Relaxed structures: Ti2NbCo3

In Ti2NbCo3, one Nb atom in 4 was replaced by V or Mn. All runs used one cell of 24 atoms, in which the atoms and the lattice relaxed.

Ti2NbCo3 (C2/c), relaxed in PBEsol:
{"group": "C2/c", "cell": {"a": 7.661, "b": 11.71, "c": 4.052, "beta": 121.92}, "sites": [["Co", "4d", 0.25, 0.25, 0.5], ["Co", "8f", 0.2106, 0.085, 0.9605], ["Nb", "4e", 0, 0.4287, 0.25], ["Ti", "4e", 0, 0.0917, 0.25], ["Ti", "4e", 0, 0.2714, 0.75]]}

Ti2NbCo3 (started in C2/c), relaxed in r2SCAN:
{"group": "Imma", "cell": {"a": 4.07, "b": 6.568, "c": 11.754}, "sites": [["Co", "4a", 0, 0, 0], ["Co", "8h", 0, 0.04, 0.3349], ["Nb", "4e", 0, 0.25, 0.8209], ["Ti", "4e", 0, 0.25, 0.158], ["Ti", "4e", 0, 0.25, 0.5218]]}

Ti2NbCo3 (started in C2/c), relaxed in HSE06:
{"group": "Imma", "cell": {"a": 4.045, "b": 6.571, "c": 11.698}, "sites": [["Co", "4a", 0, 0, 0], ["Co", "8h", 0, 0.0412, 0.3347], ["Nb", "4e", 0, 0.25, 0.8197], ["Ti", "4e", 0, 0.25, 0.1575], ["Ti", "4e", 0, 0.25, 0.5235]]}

Ti2NbCo3 (started in C2/c), relaxed in HISS:
{"group": "Imma", "cell": {"a": 4.032, "b": 6.534, "c": 11.694}, "sites": [["Co", "4a", 0, 0, 0], ["Co", "8h", 0, 0.0413, 0.6652], ["Nb", "4e", 0, 0.25, 0.1802], ["Ti", "4e", 0, 0.25, 0.4773], ["Ti", "4e", 0, 0.25, 0.8422]]}

V substituting for Nb in Ti2NbCo3 (C2/c), 1 in 4, relaxed in PBEsol:
24
Lattice="-2.0143 -3.2454 5.8144 2.0143 3.2454 5.8144 -4.0284 6.4906 0" pbc="T T T"
Ti -4.028 4.868 1.858
Co -2.013 3.487 1.953
Nb -0.052 1.625 2.074
V -2.014 1.623 3.679
Co -4.005 3.48 3.9
Co -0.023 3.478 3.897
Co -4.052 6.256 3.9
Ti -2.02 4.866 4.009
Ti -3.994 1.62 5.54
Ti -0.034 1.626 5.54
Co -2.015 0.09 5.789
Co -2.014 3.155 5.789
Co -2.013 6.55 5.811
Co -2.015 9.677 5.811
Ti -4.028 4.868 6.09
Ti 0 4.868 6.053
Co -0.001 0.264 7.735
Ti -2.014 1.623 7.688
Co -4.027 2.982 7.735
Co -0.001 3.004 7.767
Nb -1.962 4.865 7.888
Nb -4.028 4.868 9.508
Co -1.991 3.013 9.711
Ti 0.006 1.625 9.824

V substituting for Nb in Ti2NbCo3 (C2/c), 1 in 4, relaxed in r2SCAN:
24
Lattice="-2.0231 -3.2757 5.8361 2.0231 3.2757 5.8361 -4.0466 6.5515 0" pbc="T T T"
Ti -4.047 4.914 1.869
Co -2.022 3.526 1.96
Nb -0.052 1.64 2.077
V -2.023 1.638 3.679
Co -4.027 3.515 3.915
Co -0.02 3.512 3.912
Co -4.066 6.313 3.915
Ti -2.028 4.907 4.035
Ti -4.011 1.636 5.557
Ti -0.036 1.64 5.557
Co -2.024 0.102 5.81
Co -2.022 3.173 5.81
Co -2.023 6.625 5.832
Co -2.024 9.754 5.832
Ti -4.047 4.914 6.114
Ti 0 4.914 6.08
Ti -2.023 1.638 7.722
Co -0.001 0.271 7.764
Co -4.045 3.005 7.764
Co -0.001 3.026 7.796
Nb -1.971 4.911 7.913
Nb -4.047 4.914 9.533
Co -2.003 3.04 9.748
Ti 0.005 1.644 9.872

V substituting for Nb in Ti2NbCo3 (C2/c), 1 in 4, relaxed in HSE06:
24
Lattice="-2.0102 -3.2718 5.819 2.0102 3.2718 5.819 -4.0219 6.5446 0" pbc="T T T"
Ti -4.022 4.909 1.835
Co -2.01 3.528 1.951
Nb -0.051 1.636 2.116
V -2.011 1.636 3.679
Co -4.006 3.531 3.9
Co -0.016 3.526 3.898
Co -4.038 6.286 3.9
Ti -2.013 4.903 4.004
Ti -3.973 1.635 5.514
Ti -0.049 1.637 5.514
Co -2.01 0.052 5.803
Co -2.012 3.22 5.803
Co -2.013 6.584 5.818
Co -2.01 9.777 5.818
Ti -4.022 4.909 6.099
Ti -0.001 4.908 6.09
Co -0.002 0.268 7.739
Ti -2.011 1.636 7.675
Co -4.019 3.004 7.739
Co -0.002 3.016 7.77
Nb -1.961 4.908 7.935
Nb -4.022 4.909 9.517
Co -1.995 3.018 9.717
Ti 0.001 1.642 9.823

V substituting for Nb in Ti2NbCo3 (C2/c), 1 in 4, relaxed in HISS:
24
Lattice="-2.0027 -3.254 5.8259 2.0027 3.254 5.8259 -4.0052 6.5079 0" pbc="T T T"
Ti -4.005 4.881 1.852
Co -2.001 3.519 1.959
Nb -0.044 1.623 2.102
V -2.003 1.627 3.711
Co -3.98 3.511 3.905
Co -0.026 3.503 3.905
Co -4.03 6.251 3.905
Ti -1.994 4.892 4.009
Ti -3.946 1.623 5.538
Ti -0.059 1.631 5.538
Co -1.995 0.041 5.819
Co -2.01 3.213 5.819
Co -2.009 6.58 5.819
Co -1.996 9.69 5.819
Ti -4.005 4.881 6.054
Ti 0 4.881 6.115
Co -0.001 0.259 7.737
Ti -2.003 1.627 7.694
Co -4.004 2.995 7.737
Co -0.002 2.989 7.785
Nb -1.958 4.885 7.928
Nb -4.005 4.881 9.508
Co -1.977 3.005 9.731
Ti -0.009 1.616 9.835

Mn substituting for Nb in Ti2NbCo3 (C2/c), 1 in 4, spin-polarized, relaxed in PBEsol:
24
Lattice="-2.0015 -3.2406 5.8204 2.0015 3.2406 5.8204 -4.0019 6.4806 0" pbc="T T T"
Ti -4.002 4.86 1.711
Co -2.004 3.44 1.933
Nb -0.12 1.622 2.219
Mn -2.001 1.62 3.843
Co -3.989 3.499 3.894
Co -0.017 3.495 3.896
Ti -2.018 4.839 3.905
Co -4.015 6.222 3.894
Ti -3.876 1.621 5.518
Ti -0.126 1.619 5.518
Co -1.993 -3.104 5.822
Co -1.995 -0.11 5.818
Co -2.007 3.35 5.818
Co -2.009 6.344 5.822
Ti 0 4.861 5.999
Ti -4.002 4.86 6.071
Ti -2.001 1.62 7.618
Co 0.001 0.206 7.743
Co -4.004 3.034 7.743
Co 0.003 3.041 7.754
Nb -1.881 4.859 8.04
Ti 0.018 1.642 9.725
Co -1.984 2.986 9.716
Nb -4.002 4.86 9.669
